Relaxed structures: GaP

Shear strain was applied to GaP between [1-100] and [0001]. The strain is the decrease of the right angle between them, in hundredths of a radian. Only the atoms relaxed in the strained cells.

GaP (P63mc), relaxed in LDA (GPAW):
{"group": "P6_3mc", "cell": {"a": 3.831, "c": 6.315}, "sites": [["Ga", "2b", "1/3", "2/3", 0.0001], ["P", "2b", "1/3", "2/3", 0.3739]]}

GaP (P63mc), +1.5% shear strain between [1-100] and [0001], relaxed in HSE06 (VASP):
{"group": "Cm", "cell": {"a": 6.665, "b": 3.848, "c": 6.34, "beta": 90.86}, "sites": [["Ga", "2a", 0.1672, 0.5, 0], ["Ga", "2a", 0.3339, 0, 0.5], ["P", "2a", 0.1662, 0.5, 0.374], ["P", "2a", 0.3328, 0, 0.874]]}

GaP (P63mc), +1.5% shear strain between [1-100] and [0001], relaxed in PBEsol (VASP):
{"group": "Cm", "cell": {"a": 6.635, "b": 3.831, "c": 6.316, "beta": 90.86}, "sites": [["Ga", "2a", 0.1672, 0.5, 0.0001], ["Ga", "2a", 0.3339, 0, 0.5001], ["P", "2a", 0.1661, 0.5, 0.3739], ["P", "2a", 0.3327, 0, 0.8739]]}

GaP (P63mc), +1.5% shear strain between [1-100] and [0001], relaxed in r2SCAN (VASP):
{"group": "Cm", "cell": {"a": 6.651, "b": 3.84, "c": 6.336, "beta": 90.86}, "sites": [["Ga", "2a", 0.1672, 0.5, 0.0001], ["Ga", "2a", 0.3339, 0, 0.5002], ["P", "2a", 0.1662, 0.5, 0.3739], ["P", "2a", 0.3328, 0, 0.8739]]}

GaP (P63mc), +1.5% shear strain between [1-100] and [0001], relaxed in LDA (GPAW):
{"group": "Cm", "cell": {"a": 6.635, "b": 3.831, "c": 6.316, "beta": 90.86}, "sites": [["Ga", "2a", 0.1672, 0.5, 0.0001], ["Ga", "2a", 0.334, 0, 0.5001], ["P", "2a", 0.1661, 0.5, 0.3739], ["P", "2a", 0.3327, 0, 0.8739]]}

GaP (P63mc), +3% shear strain between [1-100] and [0001], relaxed in HSE06 (VASP):
{"group": "Cm", "cell": {"a": 6.666, "b": 3.848, "c": 6.341, "beta": 91.72}, "sites": [["Ga", "2a", 0.1677, 0.5, 0], ["Ga", "2a", 0.3345, 0, 0.5], ["P", "2a", 0.1658, 0.5, 0.374], ["P", "2a", 0.3321, 0, 0.874]]}

GaP (P63mc), +3% shear strain between [1-100] and [0001], relaxed in PBEsol (VASP):
{"group": "Cm", "cell": {"a": 6.636, "b": 3.831, "c": 6.316, "beta": 91.72}, "sites": [["Ga", "2a", 0.1678, 0.5, 0.0001], ["Ga", "2a", 0.3346, 0, 0.5001], ["P", "2a", 0.1656, 0.5, 0.3739], ["P", "2a", 0.332, 0, 0.8739]]}

GaP (P63mc), +3% shear strain between [1-100] and [0001], relaxed in r2SCAN (VASP):
{"group": "Cm", "cell": {"a": 6.652, "b": 3.84, "c": 6.336, "beta": 91.72}, "sites": [["Ga", "2a", 0.1675, 0.5, 0.0002], ["Ga", "2a", 0.3347, 0, 0.5002], ["P", "2a", 0.1659, 0.5, 0.3738], ["P", "2a", 0.3319, 0, 0.8738]]}

GaP (P63mc), +3% shear strain between [1-100] and [0001], relaxed in LDA (GPAW):
{"group": "Cm", "cell": {"a": 6.636, "b": 3.831, "c": 6.316, "beta": 91.72}, "sites": [["Ga", "2a", 0.1677, 0.5, 0.0001], ["Ga", "2a", 0.3347, 0, 0.5001], ["P", "2a", 0.1657, 0.5, 0.3739], ["P", "2a", 0.3319, 0, 0.8739]]}

GaP (P63mc), +4.5% shear strain between [1-100] and [0001], relaxed in HSE06 (VASP):
{"group": "Cm", "cell": {"a": 6.667, "b": 3.848, "c": 6.342, "beta": 92.58}, "sites": [["Ga", "2a", 0.1681, 0.5, 0], ["Ga", "2a", 0.3351, 0, 0.5], ["P", "2a", 0.1654, 0.5, 0.374], ["P", "2a", 0.3314, 0, 0.874]]}

GaP (P63mc), +4.5% shear strain between [1-100] and [0001], relaxed in PBEsol (VASP):
{"group": "Cm", "cell": {"a": 6.636, "b": 3.831, "c": 6.317, "beta": 92.58}, "sites": [["Ga", "2a", 0.1682, 0.5, 0.0001], ["Ga", "2a", 0.3353, 0, 0.5001], ["P", "2a", 0.1653, 0.5, 0.3739], ["P", "2a", 0.3313, 0, 0.8739]]}

GaP (P63mc), +4.5% shear strain between [1-100] and [0001], relaxed in r2SCAN (VASP):
{"group": "Cm", "cell": {"a": 6.653, "b": 3.84, "c": 6.337, "beta": 92.58}, "sites": [["Ga", "2a", 0.1679, 0.5, 0.0002], ["Ga", "2a", 0.3354, 0, 0.5003], ["P", "2a", 0.1656, 0.5, 0.3738], ["P", "2a", 0.3311, 0, 0.8738]]}

GaP (P63mc), +4.5% shear strain between [1-100] and [0001], relaxed in LDA (GPAW):
{"group": "Cm", "cell": {"a": 6.637, "b": 3.831, "c": 6.317, "beta": 92.58}, "sites": [["Ga", "2a", 0.1682, 0.5, 0.0001], ["Ga", "2a", 0.3354, 0, 0.5002], ["P", "2a", 0.1653, 0.5, 0.3739], ["P", "2a", 0.3311, 0, 0.8738]]}
